Relaxed structures: PtAs2

The crystal structure of PtAs2 was changed from pyrite to P31m or C2/m. The composition was held, and the atoms and the lattice relaxed within each structure's symmetry.

PtAs2 (Pa-3), relaxed in PBE+D3(BJ) (VASP):
{"group": "Pa-3", "cell": {"a": 5.992}, "sites": [["As", "8c", 0.117, 0.617, 0.883], ["Pt", "4a", 0, 0, 0]]}

PtAs2 (P-3m1), started as P31m, relaxed in PBE+D3(BJ) (VASP):
{"group": "P-3m1", "cell": {"a": 3.573, "c": 4.898}, "sites": [["As", "2d", "1/3", "2/3", 0.2005], ["Pt", "1b", 0, 0, 0.5]]}
